CsInBr2 (R-3m)

This crystal was derived from CsTlBr2 (R-3m) by replacing Tl by In.

Structure relaxed by r2SCAN in our DFT code. Also run on that structure: the hybrid HSE06 (VASP). Relaxed separately: PBEsol (our DFT code) and r2SCAN+rVV10+SOC (our DFT code).

Computing times, on virtual CPUs of a shared Intel Xeon server
Method | k-points | One run
r2SCAN (our DFT code) | 7×7×7 | 89 s on 1 CPU
PBEsol (our DFT code) | 7×7×7 | 43 s on 1 CPU
r2SCAN+rVV10+SOC (our DFT code) | 7×7×7 | 2.5 min on 1 CPU
HSE06 (VASP) | 4×4×4 | not given
DD-RSH-CAM (our DFT code) | 4×4×4 | 3 min on 1 CPU
RPA@r2SCAN (VASP) | n/a | not given
HSE06+BSE (VASP) | 6×6×6 | not given
One run is the wall time to compute the 4-atom cell from scratch, at fixed geometry with those k-points, plus any analysis of its bands, orbitals and charges, which differs between methods. One run of DD-RSH-CAM (our DFT code) leaves out the run for its permittivity. The time of a method with +BSE in its name includes its semilocal bands and screening, but not the run whose gap it borrows. The RPA's time for a cell covers about twenty starts of its program, on the primitive cell and several k-meshes, which count as one run.

The formation energy's elemental references include the Br2 molecule.

The crystal is trigonal (R-3m). Its primitive cell in extended XYZ format, in Å:
4
Lattice="-4.9548 0 0 2.4774 -4.291 0 2.4774 1.4303 7.9754" pbc="T T T"
Br 0 0 5.774
Br 0 -2.861 2.201
Cs 0 0 0
In 2.477 -1.43 3.988

Cs has 6 Br at 3.61 Å; In has 6 Br at 3.37 Å.

At 0 K, r2SCAN finds a vibration that is very soft or unstable, though PBEsol finds no imaginary vibration at the zone centre. The RPA's numerical error is about 5 meV per atom in a crystal with a clear gap and 15 in one without, or at times three times that, so it doesn't resolve smaller differences. In RPA@r2SCAN (VASP), at the r2SCAN geometry, this crystal's formation energy from the elements is −1.457 eV/atom.

Property | Method and value
Band gap (eV) | r2SCAN gives 2.85, HSE06 gives 3.33, PBEsol gives 2.35, r2SCAN+rVV10+SOC gives 2.64
Formation energy (eV/atom) | r2SCAN gives −1.443, PBEsol gives −1.275, r2SCAN+rVV10+SOC gives −1.479
Volume per atom (Å³) | r2SCAN gives 42.39, PBEsol gives 40.13, r2SCAN+rVV10+SOC gives 40.85
Bulk modulus (GPa) | PBEsol gives 17
Harmonic-mean electron mass (m_e) | r2SCAN gives 0.483, PBEsol gives 0.440, r2SCAN+rVV10+SOC gives 0.470
Mean electronic permittivity | r2SCAN gives 3.43, PBEsol gives 3.80
Shear modulus (GPa) | PBEsol gives 6
Debye temperature from elasticity (K) | PBEsol gives 115

In r2SCAN the gap is indirect; the valence edge is mainly Br p and In s; the conduction edge is mainly In p. The hybrid DD-RSH-CAM in our DFT code disagrees on the band gap, giving 4.33 eV. Excitons were added by the Bethe-Salpeter equation (HSE06+BSE, in VASP), on r2SCAN bands moved rigidly to the gap of HSE06. The equation's k-mesh and limited bands can put its refractive index 5% off, or 10% near the absorption edge. HSE06's gap is often 1 to 3 eV too narrow in a wide-gap crystal, and about 1 eV in a thin film, which puts the excitons too low by as much, and an index up to 15% too high. In HSE06+BSE, the mean refractive index at 589 nm is 2.21.